Relaxed structures: In2SeS

Sheets with different numbers of (100) layers were taken from layered In2SeS, stacked as in the bulk. Indices refer to the conventional cell of the ordered crystal (Cm). On the hexagonal axes of the simpler crystal in which S and Se aren't told apart, (100) is of the type {0001}. Each sheet stands free in vacuum, and its atoms and in-plane lattice relaxed.

In2SeS (Cm), relaxed in PBE+D3(BJ):
{"group": "Cm", "cell": {"a": 16.594, "b": 3.958, "c": 6.855, "beta": 98.36}, "sites": [["In", "2a", 0.1688, 0, 0.0626], ["In", "2a", 0.1698, 0.5, 0.5535], ["In", "2a", 0.499, 0.5, 0.0029], ["In", "2a", 0.4991, 0, 0.4934], ["S", "2a", 0.2404, 0, 0.416], ["S", "2a", 0.4281, 0.5, 0.3074], ["Se", "2a", 0.2484, 0.5, 0.9196], ["Se", "2a", 0.4197, 0, 0.8024]]}

A sheet of In2SeS (Cm), 1 layer, relaxed in PBE+D3(BJ):
8
Lattice="6.8328 0 0 0 3.9505 0 0 0 18.3968" pbc="T T F"
Se 6.78 0 6.459
S 3.363 1.975 6.646
In 2.24 0 7.798
In 5.627 1.975 7.798
In 2.24 0 10.595
In 5.627 1.975 10.594
S 3.363 1.975 11.746
Se 6.78 0 11.934

A sheet of In2SeS (Cm), 2 layers, relaxed in PBE+D3(BJ):
16
Lattice="6.8427 0 0 0 3.9541 0 0 0 26.6051" pbc="T T F"
Se 6.793 0 6.459
S 3.364 1.977 6.632
In 2.249 0 7.792
In 5.627 1.977 7.784
In 2.255 0 10.592
In 5.623 1.977 10.576
S 3.368 1.977 11.748
Se 6.791 0 11.895
Se 5.578 1.977 14.708
S 2.171 0 14.853
In 4.42 0 16.03
In 1.049 1.977 16.004
In 4.426 0 18.822
In 1.046 1.977 18.804
S 2.159 0 19.966
Se 5.594 1.977 20.145
